Computed properties of AuAsO4 (I-4)

The starting structure is a calculated one from the Open Quantum Materials Database.

Structure relaxed by HSE06 in the program VASP. Also run on that structure: RPA@r2SCAN (VASP). Relaxed separately: r2SCAN (VASP) and the machine-learned potential MACE-MPA-0.

Computing times, on virtual CPUs of a shared Intel Xeon server
Method | k-points | One run
HSE06 (VASP) | 5×5×5 | not given
r2SCAN (VASP) | 7×7×7 | not given
SCAN (GPAW) | 7×7×7 | 3.4 min on 2 CPUs
mBEEF (VASP) | 7×7×7 | not given
r2SCANh (VASP) | 4×4×4 | not given
RPA@r2SCAN (VASP) | n/a | not given
HSE06+BSE (VASP) | 7×7×7 | not given
MACE-MPA-0 | n/a | under 1 s on 1 CPU
One run is the wall time to compute the 6-atom cell from scratch, at fixed geometry with those k-points, plus any analysis of its bands, orbitals and charges, which differs between methods. Semilocal runs correct the energies, forces and stresses of HSE06 (VASP) for a coarse k-mesh, and a single run's time leaves them out. The time of a method with +BSE in its name includes its semilocal bands and screening, but not the run whose gap it borrows. The RPA's time for a cell covers about twenty starts of its program, on the primitive cell and several k-meshes, which count as one run.

The RPA's numerical error is about 5 meV per atom in a crystal with a clear gap and 15 in one without, or at times three times that, so it doesn't resolve smaller differences.

The crystal is tetragonal (I-4). Its primitive cell in extended XYZ format, in Å:
6
Lattice="-3.0239 3.0239 2.2796 3.0239 -3.0239 2.2796 3.0239 3.0239 -2.2796" pbc="T T T"
O 1.854 0.686 -0.108
O 2.338 -1.17 2.388
O 1.17 2.338 2.172
O 0.686 4.194 0.108
As 0 3.024 1.14
Au 0 0 0

As has 4 O at 1.70 Å; Au has 4 O at 1.98 Å.

At 0 K, PBEsol in the program Quantum ESPRESSO finds no imaginary vibration at the zone centre.

Band gap (eV): HSE06 gives 3.74, r2SCAN gives 2.31
Formation energy (eV/atom): HSE06 gives −0.666, r2SCAN gives −0.783, RPA@r2SCAN gives −0.761, MACE-MPA-0 gives −0.806
Volume per atom (Å³): HSE06 gives 13.90, r2SCAN gives 13.62, MACE-MPA-0 gives 14.73
Bulk modulus (GPa): MACE-MPA-0 gives 36
Harmonic-mean electron mass (m_e): r2SCAN gives 2.052
Shear modulus (GPa): MACE-MPA-0 gives 28
Debye temperature from elasticity (K): MACE-MPA-0 gives 283
Highest TO phonon at Γ (cm⁻¹): MACE-MPA-0 gives 744

In HSE06 the gap is indirect. Excitons were added by the Bethe-Salpeter equation (HSE06+BSE, in VASP), on r2SCAN bands moved rigidly to the gap of HSE06. In tests, such excitons' binding energies lay 10 to 90% above those of published calculations. The ions are held still. In a polar crystal their screening weakens the real binding, at times severalfold if it is well under 1 eV. HSE06's gap is often 1 to 3 eV too narrow in a wide-gap crystal, and about 1 eV in a thin film, which puts the excitons too low by as much, and an index up to 15% too high. In HSE06+BSE, the lowest direct exciton's binding energy is 1.81 eV and the lowest bright exciton's energy is 2.21 eV. The binding energy counts from the smallest direct gap, and that exciton is dark or weak.